Relaxed structures: HfZrO4

The Zr and Hf atoms of HfZrO4 were arranged in different patterns on the sites that they share. All patterns used one cell of 24 atoms with 8 of these sites, and the atoms and the lattice relaxed.

HfZrO4 (C2/c), relaxed in LDA (VASP):
{"group": "C2/c", "cell": {"a": 7.091, "b": 20.383, "c": 5.013, "beta": 134.99}, "sites": [["Hf", "4e", 0, 0.1872, 0.25], ["Hf", "4e", 0, 0.4378, 0.25], ["O", "8f", 0.2438, 0.2393, 0.743], ["O", "8f", 0.2447, 0.1357, 0.2441], ["O", "8f", 0.2455, 0.3857, 0.2482], ["O", "8f", 0.2485, 0.4893, 0.7454], ["Zr", "4e", 0, 0.0628, 0.75], ["Zr", "4e", 0, 0.3123, 0.75]]}

HfZrO4 (I-42m), relaxed in LDA (VASP):
{"group": "I-42m", "cell": {"a": 5.013, "c": 20.38}, "sites": [["Hf", "4c", 0, 0.5, 0], ["Hf", "4e", 0, 0, 0.3753], ["O", "8i", 0.2467, 0.2467, 0.5727], ["O", "8i", 0.2473, 0.2473, 0.3236], ["O", "8i", 0.2475, 0.2475, 0.9488], ["O", "8i", 0.2485, 0.2485, 0.1977], ["Zr", "4d", 0, 0.5, 0.25], ["Zr", "4e", 0, 0, 0.1244]]}
